Relaxed structures: Tl3VO4

In Tl3VO4, every Tl atom was replaced by Ag or In. Each began in the structure of Tl3VO4, and the atoms and the lattice relaxed within its symmetry.

Tl3VO4 (Imm2), relaxed in PBEsol (VASP):
{"group": "Imm2", "cell": {"a": 5.852, "b": 8.158, "c": 6.39}, "sites": [["O", "4c", 0.2468, 0.5, 0.8107], ["O", "4d", 0, 0.3266, 0.1111], ["Tl", "2a", 0, 0, 0.997], ["Tl", "4d", 0, 0.2336, 0.4807], ["V", "2b", 0, 0.5, 0.9602]]}

Ag3VO4 (Imm2), unstable to distortion according to a learned potential, relaxed in PBEsol (VASP):
{"group": "Imm2", "cell": {"a": 6.936, "b": 7.083, "c": 5.043}, "sites": [["Ag", "2a", 0, 0, 0.9617], ["Ag", "4c", 0.2063, 0, 0.4548], ["O", "4c", 0.2096, 0.5, 0.3775], ["O", "4d", 0, 0.31, 0.7723], ["V", "2b", 0, 0.5, 0.567]]}

In3VO4 (Imm2), unstable to distortion according to a learned potential, relaxed in r2SCAN (GPAW):
{"group": "Imm2", "cell": {"a": 5.756, "b": 7.646, "c": 6.724}, "sites": [["In", "2a", 0, 0, 0.0043], ["In", "4d", 0, 0.2439, 0.4466], ["O", "4c", 0.2398, 0, 0.3347], ["O", "4d", 0, 0.3172, 0.1137], ["V", "2b", 0, 0.5, 0.968]]}
